Relaxed structures: Ni3Zn2Al

A uniaxial stress strained Ni3Zn2Al along [110]. Positive strain is tensile. The atoms and the rest of the lattice relaxed, so that the only stress is the imposed one.

Ni3Zn2Al (P4/mmm), -2.4% uniaxial strain along [110], relaxed in PBE (VASP):
{"group": "Cmmm", "cell": {"a": 3.839, "b": 3.885, "c": 9.728}, "sites": [["Al", "2c", 0, 0.5, 0.5], ["Ni", "2a", 0, 0, 0], ["Ni", "4k", 0, 0, 0.3401], ["Zn", "4l", 0, 0.5, 0.1676]]}

Ni3Zn2Al (P4/mmm), -1.2% uniaxial strain along [110], relaxed in PBE (VASP):
{"group": "Cmmm", "cell": {"a": 3.886, "b": 3.909, "c": 9.563}, "sites": [["Al", "2c", 0, 0.5, 0.5], ["Ni", "2a", 0, 0, 0], ["Ni", "4k", 0, 0, 0.3402], ["Zn", "4l", 0, 0.5, 0.1678]]}

Ni3Zn2Al (P4/mmm), +1.2% uniaxial strain along [110], relaxed in PBE (VASP):
{"group": "Cmmm", "cell": {"a": 3.964, "b": 3.981, "c": 9.229}, "sites": [["Al", "2c", 0, 0.5, 0.5], ["Ni", "2a", 0, 0, 0], ["Ni", "4k", 0, 0, 0.3401], ["Zn", "4l", 0, 0.5, 0.168]]}

Ni3Zn2Al (P4/mmm), +2.4% uniaxial strain along [110], relaxed in PBE (VASP):
{"group": "Cmmm", "cell": {"a": 4.017, "b": 4.028, "c": 8.99}, "sites": [["Al", "2c", 0, 0.5, 0.5], ["Ni", "2a", 0, 0, 0], ["Ni", "4k", 0, 0, 0.3396], ["Zn", "4l", 0, 0.5, 0.1676]]}

Ni3Zn2Al (P4/mmm), +2.4% uniaxial strain along [110], other dimensions held, relaxed in PBE (VASP):
{"group": "Cmmm", "cell": {"a": 3.933, "b": 4.028, "c": 9.404}, "sites": [["Al", "2c", 0, 0.5, 0.5], ["Ni", "2a", 0, 0, 0], ["Ni", "4k", 0, 0, 0.3407], ["Zn", "4l", 0, 0.5, 0.168]]}
